Relaxed structures: Mg4GeSiO8

One point defect at a time was put into Mg4GeSiO8: O vacancy (site 1 of 4); Mg vacancy (site 1 of 2); Mg vacancy (site 2 of 2). The perfect cell has 28 atoms. Its lattice was held, and the atoms relaxed.

A neutral O vacancy (site 1 of 4) in Mg4GeSiO8 (P3m1), 28-atom cell, relaxed in r2SCAN (VASP):
27
Lattice="5.9556 0 0 -2.9778 5.1577 0 0 0 9.7113" pbc="T T T"
Si 2.978 1.719 0.34
O 1.694 0.978 1.09
O 4.261 0.978 1.09
O 2.978 3.201 1.09
Mg 2.978 0.059 2.432
Mg 1.54 2.549 2.432
Mg 4.416 2.549 2.432
O 2.978 1.719 3.598
O 0 1.882 3.625
O -1.348 4.217 3.625
O 1.348 4.217 3.625
Ge 0 3.438 4.514
Mg 0 0 4.844
Si 2.978 1.719 5.231
O 1.678 0.969 5.917
O 4.278 0.969 5.917
O 2.978 3.221 5.917
O 0 3.438 6.231
Mg -1.475 2.587 7.354
Mg 1.475 2.587 7.354
Mg 0 5.142 7.354
O 2.978 1.719 8.435
O 0 1.88 8.592
O -1.349 4.217 8.592
O 1.349 4.217 8.592
Mg 0 0 9.554
Ge 0 3.438 9.621

A neutral O vacancy (site 1 of 4) in Mg4GeSiO8 (P3m1), 28-atom cell, relaxed in PBE (GPAW):
27
Lattice="6.0512 0 0 -3.0256 5.2405 0 0 0 9.8405" pbc="T T T"
Si 3.026 1.747 0.351
O 1.723 0.995 1.11
O 4.328 0.995 1.11
O 3.026 3.25 1.11
Mg 3.026 0.063 2.47
Mg 1.568 2.589 2.47
Mg 4.484 2.589 2.47
O 3.026 1.747 3.648
O 0 1.914 3.666
O -1.368 4.284 3.666
O 1.368 4.284 3.666
Ge 0 3.494 4.571
Mg 0 0 4.913
Si 3.026 1.747 5.306
O 1.706 0.985 5.998
O 4.345 0.985 5.998
O 3.026 3.271 5.998
O 0 3.494 6.32
Mg -1.499 2.628 7.455
Mg 1.499 2.628 7.455
Mg 0 5.225 7.455
O 3.026 1.747 8.55
O 0 1.91 8.698
O -1.372 4.285 8.698
O 1.372 4.285 8.698
Mg 0 0 9.655
Ge 0 3.494 9.745

A neutral Mg vacancy (site 1 of 2) in Mg4GeSiO8 (P3m1), 28-atom cell, spin-polarized, relaxed in r2SCAN (VASP):
27
Lattice="5.9556 0 0 -2.9778 5.1577 0 0 0 9.7113" pbc="T T T"
Si 2.978 1.696 0.309
O 1.641 0.985 0.947
O 4.315 0.985 0.947
O 2.978 3.164 1.048
O 0 3.272 1.421
Mg 1.509 2.499 2.445
Mg 4.447 2.499 2.445
O 2.978 1.844 3.619
O 0 1.895 3.75
O -1.469 4.183 3.814
O 1.469 4.183 3.814
Ge 0 3.495 4.53
Mg 0 0.103 4.899
Si 2.978 1.768 5.219
O 1.69 1.004 5.934
O 4.266 1.004 5.934
O 2.978 3.246 5.982
O 0 3.467 6.263
Mg 2.978 0.024 7.298
Mg 1.496 2.588 7.296
Mg 4.46 2.588 7.296
O 2.978 1.724 8.4
O 0 1.855 8.543
O -1.357 4.216 8.581
O 1.357 4.216 8.581
Ge 0 3.419 9.433
Mg 2.978 5.109 9.625

A neutral Mg vacancy (site 1 of 2) in Mg4GeSiO8 (P3m1), 28-atom cell, spin-polarized, relaxed in PBE (GPAW):
27
Lattice="6.0512 0 0 -3.0256 5.2405 0 0 0 9.8405" pbc="T T T"
Si 3.026 1.72 0.315
O 1.659 1.018 0.954
O 4.392 1.018 0.954
O 3.026 3.214 1.064
O 0 3.329 1.453
Mg 1.534 2.536 2.481
Mg 4.517 2.536 2.481
O 3.026 1.863 3.663
O 0 1.924 3.797
O -1.5 4.236 3.868
O 1.5 4.236 3.868
Ge 0 3.557 4.589
Mg 0 0.097 4.941
Si 3.026 1.792 5.289
O 1.718 1.019 6.011
O 4.333 1.019 6.011
O 3.026 3.289 6.065
O 0 3.524 6.356
Mg 3.026 0.025 7.398
Mg 1.521 2.628 7.394
Mg 4.531 2.628 7.394
O 3.026 1.752 8.507
O 0 1.89 8.646
O -1.379 4.285 8.699
O 1.379 4.285 8.699
Ge 0 3.471 9.559
Mg 3.026 5.212 9.758

A neutral Mg vacancy (site 2 of 2) in Mg4GeSiO8 (P3m1), 28-atom cell, spin-polarized, relaxed in r2SCAN (VASP):
27
Lattice="5.9556 0 0 -2.9778 5.1577 0 0 0 9.7113" pbc="T T T"
Si 2.978 1.719 0.349
O 1.688 0.974 1.068
O 4.268 0.974 1.068
O 2.978 3.209 1.068
O 0 3.438 1.413
Mg 2.978 0.026 2.419
Mg 1.511 2.566 2.419
Mg 4.444 2.566 2.419
O 2.978 1.719 3.55
O 0 1.935 3.684
O -1.302 4.19 3.684
O 1.302 4.19 3.684
Ge 0 3.438 4.618
Si 2.978 1.719 5.162
O 1.734 1.001 5.961
O 4.221 1.001 5.961
O 2.978 3.155 5.961
O 0 3.438 6.321
Mg 2.978 0.022 7.313
Mg 1.508 2.568 7.313
Mg 4.448 2.568 7.313
O 2.978 1.719 8.442
O 0 1.859 8.583
O -1.368 4.228 8.583
O 1.368 4.228 8.583
Ge 0 3.438 9.403
Mg 0 0 9.664

A neutral Mg vacancy (site 2 of 2) in Mg4GeSiO8 (P3m1), 28-atom cell, spin-polarized, relaxed in PBE (GPAW):
27
Lattice="6.0512 0 0 -3.0256 5.2405 0 0 0 9.8405" pbc="T T T"
Si 3.026 1.747 0.358
O 1.716 0.991 1.085
O 4.335 0.991 1.085
O 3.026 3.259 1.085
O 0 3.494 1.438
Mg 3.026 0.026 2.453
Mg 1.535 2.607 2.453
Mg 4.516 2.607 2.453
O 3.026 1.747 3.599
O 0 1.963 3.723
O -1.325 4.259 3.723
O 1.325 4.259 3.723
Ge 0 3.494 4.665
Si 3.026 1.747 5.234
O 1.766 1.02 6.048
O 4.285 1.02 6.048
O 3.026 3.201 6.048
O 0 3.494 6.406
Mg 3.026 0.021 7.411
Mg 1.531 2.61 7.411
Mg 4.52 2.61 7.411
O 3.026 1.747 8.554
O 0 1.888 8.692
O -1.39 4.296 8.692
O 1.39 4.296 8.692
Ge 0 3.494 9.525
Mg 0 0 9.792
